Computed properties of HfZr5CN5 (Cm)

HfZr5CN5 was built from Hf6CN5 (C2/m; itself made from HfN by substitution) by replacing 83.3% of the Hf by Zr in an ordered pattern.

How was it computed?
r2SCAN: meta-GGA DFT (VASP), gave the structure
PBEsol: plane-wave DFT (VASP), relaxed for itself
PET-MAD-S 1.6: machine-learned potential, relaxed for itself

Computing times, on virtual CPUs of a shared Intel Xeon server
Method | k-points | One run
r2SCAN (VASP) | 9×5×9 | 2.7 min on 12 CPUs
PBEsol (VASP) | 9×5×9 | 3.3 min on 4 CPUs
PET-MAD-S 1.6 | n/a | under 1 s on 1 CPU
One run is the wall time to compute the 12-atom cell from scratch, at fixed geometry with those k-points, plus any analysis of its bands, orbitals and charges, which differs between methods.

The formation energy's elemental references include diamond-cubic C. The density of states is a broadened average over interpolated bands, and can be 20% or more from the value at the Fermi level itself.

What does the calculation predict?
Property | Method and value
Formation energy (eV/atom) | r2SCAN gives −1.873, PBEsol gives −1.828, PET-MAD-S 1.6 gives −1.857
Volume per atom (Å³) | r2SCAN gives 12.14, PBEsol gives 11.89, PET-MAD-S 1.6 gives 12.23
Bulk modulus (GPa) | PET-MAD-S 1.6 gives 209
Density of states within 0.4 eV of E_F (states/eV per atom) | r2SCAN gives 0.29, PBEsol gives 0.29

It has no band gap in r2SCAN, and the states at the Fermi level are mainly Zr d.

What is known of its stability?
At 0 K, PET-MAD-S 1.6 finds no imaginary vibration in a supercell of 24 atoms. Its r2SCAN energy of mixing from Hf6CN5 and Zr6CN5 in the C2/m structure is −4 meV/atom.

Where are the atoms?
The crystal is monoclinic (Cm). Its primitive cell in extended XYZ format, in Å:
12
Lattice="0 3.2518 0 -1.4936 0 6.3278 7.082 -1.6259 -0.0029" pbc="T T T"
C 5.591 0 6.293
N -0.755 1.626 3.206
N 1.091 0 5.247
N 3.738 1.626 4.206
N 4.466 1.626 1.061
N 1.887 0 2.125
Zr 4.11 0 2.627
Zr 1.484 1.626 3.681
Zr 2.211 1.626 0.525
Zr 3.37 0 5.812
Zr -0.36 0 1.563
Hf 5.951 1.626 4.767